Monoclinic Hf4NbC2N3 from first principles

The starting structure is that of HfN (Fm-3m), with 2/5 of the N replaced by C and 1/5 of the Hf replaced by Nb in one ordered arrangement.

We optimised the atoms and lattice with plane-wave r2SCAN in our DFT code, keeping the symmetry. For comparison we relaxed it with PBEsol (our DFT code) and the machine-learned potential PET-MAD-S 1.6.

Computing times, on virtual CPUs of a shared AMD EPYC server
Method | k-points | One run
r2SCAN (our DFT code) | 8×8×6 | 2.1 min on 2 CPUs
r2SCAN (VASP) | 8×8×6 | not given
PBEsol (our DFT code) | 8×8×6 | 2.1 min on 1 CPU
r2SCAN+D3(BJ) (our DFT code) | 8×8×6 | 1.8 min on 1 CPU
HSE06 (our DFT code) | 8×8×6 | 1.9 min on 8 CPUs
HSE12s (our DFT code) | 8×8×6 | 2.4 min on 8 CPUs
PET-MAD-S 1.6 | n/a | under 1 s on 1 CPU
One run is the wall time to compute the 10-atom cell from scratch, at fixed geometry with those k-points, plus any analysis of its bands, orbitals and charges, which differs between methods.

The formation energy's elemental references include diamond-cubic C. The density of states is a broadened average over interpolated bands, and can be 20% or more from the value at the Fermi level itself.

The crystal is monoclinic (Cm). Its primitive cell in JSON:
{"lattice_angstrom": [[-5.095, 2.2678, 0.0079], [-5.095, -2.2678, 0.0079], [5.0871, 0.0, 5.0894]], "species": ["C", "C", "N", "N", "N", "Nb", "Hf", "Hf", "Hf", "Hf"], "fractional": [[0.4974, 0.4974, 0.996], [0.299, 0.299, 0.2004], [0.7006, 0.7006, 0.803], [0.1003, 0.1003, 0.4008], [0.9036, 0.9036, 0.6003], [0.5852, 0.5852, 0.3807], [0.0053, 0.0053, 0.0045], [0.4008, 0.4008, 0.6041], [0.8016, 0.8016, 0.2059], [0.2061, 0.2061, 0.8043]]}

Property | Method and value
Formation energy (eV/atom) | r2SCAN gives −1.524, PBEsol gives −1.464, PET-MAD-S 1.6 gives −1.539
Volume per atom (Å³) | r2SCAN gives 11.78, PBEsol gives 11.55, PET-MAD-S 1.6 gives 11.81
Bulk modulus (GPa) | PBEsol gives 275, PET-MAD-S 1.6 gives 214
Density of states at E_F (states/eV per atom) | r2SCAN gives 0.27, PBEsol gives 0.29

It has no band gap in r2SCAN, and the states at the Fermi level are mainly Hf d and Nb d. It has none in HSE06 or HSE12s either.

At 0 K, PBEsol finds no imaginary vibration at the zone centre.